Computed properties of V4CrRu3 (P4/mmm)

This crystal was modelled from V4CrFe3 (P4/mmm) by replacing Fe by Ru.

The geometry is from PBEsol (VASP, 500 eV cutoff) under symmetry constraints. Values from the machine-learned potential PET-OMat-S follow a separate relaxation.

Computing times, on virtual CPUs of a shared AMD EPYC server
Method | k-points | One run
PBEsol (VASP) | 13×13×3 | not given
r2SCAN (GPAW) | 13×13×3 | 5.7 min on 8 CPUs
rMS-RPBEl (VASP) | 13×13×3 | not given
PET-OMat-S | n/a | under 1 s on 1 CPU
One run is the wall time to compute the 8-atom cell from scratch, at fixed geometry with those k-points, plus any analysis of its bands, orbitals and charges, which differs between methods.

The properties listed below are for a state with no moment on Cr. The density of states is a broadened average over interpolated bands, and can be 20% or more from the value at the Fermi level itself.

The crystal is tetragonal (P4/mmm). Its primitive cell in extended XYZ format, in Å:
8
Lattice="2.9334 0 0 0 2.9334 0 0 0 11.8977" pbc="T T T"
V 0 0 1.373
V 0 0 10.525
V 0 0 4.427
V 0 0 7.47
Cr 1.467 1.467 0
Ru 1.467 1.467 5.949
Ru 1.467 1.467 2.934
Ru 1.467 1.467 8.964

Method | Formation energy (eV/atom) | Volume per atom (Å³) | Bulk modulus (GPa) | Density of states at E_F (states/eV per atom)
PBEsol | −0.249 | 12.80 | n/a | 1.05
PET-OMat-S | −0.250 | 13.24 | 233 | n/a

It has no band gap in PBEsol, and the states at the Fermi level are mainly V d and Ru d.

At 0 K, PET-OMat-S finds no imaginary vibration in a supercell of 32 atoms.